Computed properties of La3Au2Ga2 (C2/m)

This crystal was built from La3Cu2Si2 (C2/m) by replacing Si by Ga, then replacing Cu by Au.

How was it computed?
Structure relaxed by r2SCAN in our DFT code. Also run on that structure: optPBE-vdW (VASP). Relaxed separately: the hybrid HSE06 (our DFT code) and PBEsol (our DFT code).

Computing times, on virtual CPUs of a shared AMD EPYC server
Method | k-points | One run
r2SCAN (our DFT code) | 9×9×5 | 1.9 min on 1 CPU
PBEsol (our DFT code) | 9×9×5 | 75 s on 1 CPU
optPBE-vdW (VASP) | 9×9×5 | not given
r2SCAN+SOC (our DFT code) | 9×9×5 | 1.8 min on 4 CPUs
HSE06 (our DFT code) | 7×7×4 | 54 s on 6 CPUs
One run is the wall time to compute the 7-atom cell from scratch, at fixed geometry with those k-points, plus any analysis of its bands, orbitals and charges, which differs between methods.

HSE06 tends to make a metal's bands too wide and its moments too large, so a GGA is often nearer to measurement. optPBE-vdW is a nonlocal van der Waals functional whose exchange was fitted to molecular dimers. The density of states is a broadened average over interpolated bands, and can be 20% or more from the value at the Fermi level itself.

Where are the atoms?
data_La3Au2Ga2
_symmetry_space_group_name_H-M 'C2/m'
_symmetry_Int_Tables_number 12
_cell_length_a 11.239
_cell_length_b 4.631
_cell_length_c 7.605
_cell_angle_alpha 90
_cell_angle_beta 108.33
_cell_angle_gamma 90
loop_
_atom_site_label
_atom_site_fract_x
_atom_site_fract_y
_atom_site_fract_z
Ga1 0.5387 0 0.3514
Au1 0.3209 0 0.0784
La1 0 0 0
La2 0.1751 0 0.6452

What does the calculation predict?
Property | r2SCAN | HSE06 | PBEsol | optPBE-vdW
Formation energy (eV/atom) | −0.777 | −0.750 | −0.671 | n/a
Volume per atom (Å³) | 26.84 | 27.02 | 25.60 | n/a
Density of states at E_F (states/eV per atom) | 0.70 | 0.55 | 0.86 | 0.86

It has no band gap in r2SCAN. It has none in HSE06 either. r2SCAN in the program GPAW has no result, as it didn't converge within the allowed steps. The machine-learned potential PET-OMAD-S has no result, as it relaxes the parent to another structure.